Relaxed structures: LaYAl2O6

In LaYAl2O6, every Y atom was replaced by Sc or Lu. Each began in the structure of LaYAl2O6, and the atoms and the lattice relaxed within its symmetry.

LaYAl2O6 (P4/mmm), unstable to distortion according to a learned potential, relaxed in PBE (VASP):
{"group": "P4/mmm", "cell": {"a": 5.325, "c": 3.756}, "sites": [["Al", "2f", 0, 0.5, 0], ["La", "1b", 0, 0, 0.5], ["O", "2e", 0, 0.5, 0.5], ["O", "4j", 0.2546, 0.2546, 0], ["Y", "1d", 0.5, 0.5, 0.5]]}

LaScAl2O6 (P4/mmm), unstable to distortion according to a learned potential, relaxed in PBE (VASP):
{"group": "P4/mmm", "cell": {"a": 5.284, "c": 3.718}, "sites": [["Al", "2f", 0, 0.5, 0], ["La", "1b", 0, 0, 0.5], ["O", "2e", 0, 0.5, 0.5], ["O", "4j", 0.2571, 0.2571, 0], ["Sc", "1d", 0.5, 0.5, 0.5]]}

LaLuAl2O6 (P4/mmm), unstable to distortion according to a learned potential, relaxed in PBE (VASP):
{"group": "P4/mmm", "cell": {"a": 5.304, "c": 3.733}, "sites": [["Al", "2f", 0, 0.5, 0], ["La", "1b", 0, 0, 0.5], ["Lu", "1d", 0.5, 0.5, 0.5], ["O", "2e", 0, 0.5, 0.5], ["O", "4j", 0.2565, 0.2565, 0]]}

LaScAl2O6 (P4/mmm), held on the lattice of LaYAl2O6, relaxed in PBE (VASP):
{"group": "P4/mmm", "cell": {"a": 5.325, "c": 3.756}, "sites": [["Al", "2f", 0, 0.5, 0], ["La", "1b", 0, 0, 0.5], ["O", "2e", 0, 0.5, 0.5], ["O", "4j", 0.2566, 0.2566, 0], ["Sc", "1d", 0.5, 0.5, 0.5]]}
